Relaxed structures: Sn2GeSeTe2

In Sn2GeSeTe2, one Te atom in 8 (next to 3 Ge and 3 Sn) was replaced by P, As or Sb. All runs used one cell of 24 atoms, in which the atoms and the lattice relaxed.

Sn2GeSeTe2 (P3m1), relaxed in PBEsol (VASP):
{"group": "P3m1", "cell": {"a": 4.261, "c": 10.659}, "sites": [["Ge", "1a", 0, 0, 0.5047], ["Se", "1b", "1/3", "2/3", 0.6636], ["Sn", "1b", "1/3", "2/3", 0.1643], ["Sn", "1c", "2/3", "1/3", 0.8021], ["Te", "1a", 0, 0, 0.0002], ["Te", "1c", "2/3", "1/3", 0.365]]}

P substituting for Te (next to 3 Ge and 3 Sn) in Sn2GeSeTe2 (P3m1), 1 in 8, relaxed in PBEsol (VASP):
{"group": "P3m1", "cell": {"a": 8.359, "c": 10.759}, "sites": [["Ge", "1c", "2/3", "1/3", 0.5025], ["Ge", "3d", 0.1439, 0.2879, 0.4904], ["P", "1a", 0, 0, 0.3626], ["Se", "1b", "1/3", "2/3", 0.6646], ["Se", "3d", 0.3286, 0.1643, 0.6603], ["Sn", "1a", 0, 0, 0.806], ["Sn", "1b", "1/3", "2/3", 0.1659], ["Sn", "3d", 0.0069, 0.5034, 0.8025], ["Sn", "3d", 0.3276, 0.1638, 0.1762], ["Te", "1c", "2/3", "1/3", 0.0153], ["Te", "3d", 0.0005, 0.5002, 0.3639], ["Te", "3d", 0.1665, 0.3331, 0.0011]]}

As substituting for Te (next to 3 Ge and 3 Sn) in Sn2GeSeTe2 (P3m1), 1 in 8, relaxed in PBEsol (VASP):
{"group": "P3m1", "cell": {"a": 8.408, "c": 10.687}, "sites": [["As", "1a", 0, 0, 0.3586], ["Ge", "1c", "2/3", "1/3", 0.5047], ["Ge", "3d", 0.1503, 0.3005, 0.4945], ["Se", "1b", "1/3", "2/3", 0.6635], ["Se", "3d", 0.3301, 0.165, 0.6613], ["Sn", "1a", 0, 0, 0.805], ["Sn", "1b", "1/3", "2/3", 0.1661], ["Sn", "3d", 0.0056, 0.5028, 0.8026], ["Sn", "3d", 0.3284, 0.1642, 0.174], ["Te", "1c", "2/3", "1/3", 0.01], ["Te", "3d", 0.0003, 0.5001, 0.3642], ["Te", "3d", 0.1665, 0.3329, 0.0008]]}

Sb substituting for Te (next to 3 Ge and 3 Sn) in Sn2GeSeTe2 (P3m1), 1 in 8, relaxed in PBEsol (VASP):
{"group": "P3m1", "cell": {"a": 8.45, "c": 10.73}, "sites": [["Ge", "1c", "2/3", "1/3", 0.5057], ["Ge", "3d", 0.1611, 0.3222, 0.4998], ["Sb", "1a", 0, 0, 0.3584], ["Se", "1b", "1/3", "2/3", 0.6668], ["Se", "3d", 0.3323, 0.1662, 0.663], ["Sn", "1a", 0, 0, 0.8019], ["Sn", "1b", "1/3", "2/3", 0.1646], ["Sn", "3d", 0.0021, 0.501, 0.803], ["Sn", "3d", 0.3311, 0.1655, 0.1687], ["Te", "1c", "2/3", "1/3", 0.0015], ["Te", "3d", 0.0002, 0.5001, 0.3649], ["Te", "3d", 0.1664, 0.3329, 0.001]]}
